Rb3K2Fe3O6 (I-42d)

The starting structure is that of Rb5Fe3O6 (I-42d), with the Rb on one of its sites replaced by K.

VASP relaxed the atoms and the lattice in PBE+U, with PBE PAW potentials (O, K_sv, Fe_pv, Rb_sv), a 520 eV cutoff, Gaussian smearing of 0.05 eV, U = 5.3 eV on Fe d and 4×4×4 k-points along the computed cell's own vectors. r2SCAN was run once at that geometry, with no U, from the same starting spins. The spins are collinear and spin–orbit coupling is left out, so no moment has an orbital part. An atom's moment is the part within a sphere round it, so the atoms' moments needn't add up to the cell's. In a test, such moments on V to Ni lay typically 0.2 to 0.4 μB from measured ordered moments. In a test, a search of spin orders like the one below ended with antiparallel spins for three in four known antiferromagnets, and with parallel ones for seven in eight ferromagnets.

Computing times, on virtual CPUs of a shared server
Method | k-points | Work | Runs | Total CPU time
PBE+U (VASP) | 4×4×4 | 1 cell of 28 atoms, relaxed | 6 | 12 h
r2SCAN (VASP) | 4×4×4 | 1 cell of 28 atoms, fixed geometry | 1 | 2.5 h
A total includes any relaxation, mostly from another method's geometry, and further runs for band edges, spin states, other properties or references, whose cells and meshes can differ.

The PBE+U formation energy is against the pure elements, each relaxed by the same method but with no U on Fe. It includes the fitted corrections of Wang et al. (2021) that the Materials Project uses: −0.687 eV for each O and −2.256 eV for each Fe. In a test on known compounds, such values lay typically 0.05 eV per atom from measured enthalpies, and over 0.18 in one case of ten. It doesn't show whether the crystal is stable against other compounds.

Net spin moment of the 28-atom cell: PBE+U gives 6.00 μB, r2SCAN gives 6.00 μB
Formation energy: PBE+U gives −1.580 eV/atom
Volume: PBE+U gives 19.99 Å³ per atom

In PBE+U the state given has antiparallel spins that don't cancel, and a gap at the computed k-points. Its spins started with sizes of 5 μB on Fe. The crystal was first relaxed from a start with parallel spins, and two other patterns of signs were then tried at that geometry. The lower lay 127 meV per atom of Fe below the first state, so it was relaxed in its turn and is the one given. The first had parallel spins, with a net moment of 26.00 μB for this cell. An order that wasn't tried may lie lower. The relaxation kept the symmetry of the atoms and their starting spins. Any distortions of under 0.02 Å were then averaged out.

The crystal is tetragonal, I-42d (No. 122), with a = 8.791 Å, c = 14.482 Å. These and the sites are of the conventional cell, and the computed one has 28 atoms.

Element | Site | Position | Spin moment in PBE+U (μB) | Spin moment in r2SCAN (μB)
O | 16e | 0.0731, 0.1578, 0.4215 | −0.07 | −0.05
O | 8d | 0.0278, 3/4, 0.1250 | 0.08 | 0.17
K | 8c | 0, 0, 0.2427 | 0.00 | 0.00
Fe | 8d | 1/4, 0.2594, 0.3750 | 3.62 | 3.42
Fe | 4b | 0, 0, 1/2 | −4.12 | −3.84
Rb | 4a | 0, 0, 0 | 0.00 | −0.01
Rb | 8d | 0.2831, 1/4, 0.1250 | 0.00 | 0.00